Computed properties of ZrTiC2 (P-3m1)

This crystal was derived from TaC (Fm-3m) by making a 3 + 3 superlattice of Ta and Zr (111) planes, then replacing Ta by Ti.

Method
The geometry is from r2SCAN (500 eV cutoff) under symmetry constraints. Values from the hybrid HSE06, PBEsol and the machine-learned potential PET-OMat-S follow a separate relaxation.

Computing times, on virtual CPUs of a shared AMD EPYC server
Method | k-points | One run
r2SCAN | 12×12×2 | 41 s on 1 CPU
PBEsol | 12×12×2 | 28 s on 1 CPU
r2SCAN+SOC | 12×12×2 | 3 min on 1 CPU
HSE06 | 11×11×2 | 71 s on 4 CPUs
PET-OMat-S | n/a | under 1 s on 1 CPU
PBEsol+DMFT (w2dynamics) | 14×14×2 | not given
One run is the wall time to compute the 12-atom cell from scratch, at fixed geometry with those k-points, plus any analysis of its bands, orbitals and charges, which differs between methods. DMFT's k-points and times are for primitive cells, which can have fewer atoms, and one run covers its bands and all the iterations of its loop.

The formation energy's elemental references include diamond-cubic C. HSE06 tends to make a metal's bands too wide and its moments too large, so a GGA is often nearer to measurement. The density of states is a broadened average over interpolated bands, and can be 20% or more from the value at the Fermi level itself.

Structure
The crystal is trigonal, P-3m1 (No. 164), with a = 3.209 Å, c = 15.636 Å. Its sites are C 2d (1/3, 2/3, 0.0887), 2d (2/3, 1/3, 0.4220), 2c (0, 0, 0.2659); Zr 2d (2/3, 1/3, 0.1774), 1a (0, 0, 0); Ti 2d (1/3, 2/3, 0.3441), 1b (0, 0, 1/2).

Properties
Property | r2SCAN | HSE06 | PBEsol | PET-OMat-S
Formation energy (eV/atom) | −0.988 | −0.949 | −0.868 | −0.836
Volume per atom (Å³) | 11.62 | 11.45 | 11.33 | 11.65
Bulk modulus (GPa) | 241 | 251 | 247 | 226
Density of states within 0.4 eV of E_F (states/eV per atom) | 0.15 | 0.11 | 0.17 | n/a
Shear modulus (GPa) | 172 | 182 | 170 | 163
Debye temperature from elasticity (K) | 789 | 810 | 783 | 769
Highest phonon at Γ (cm⁻¹) | n/a | 720 | 691 | 680

It has no band gap in r2SCAN, and the states at the Fermi level are mainly C p and Ti d. It has none in HSE06 either. Dynamical mean-field theory (PBEsol+DMFT in w2dynamics; U = 3.7 eV and J = 0.57 eV on Ti d) describes the paramagnet at 600 K. Such results depend on U and J. The paramagnet is a Fermi liquid. It has a mass enhancement of 1.0 and no large unscreened d moment.

Stability
At 0 K, PBEsol finds no imaginary vibration at the zone centre.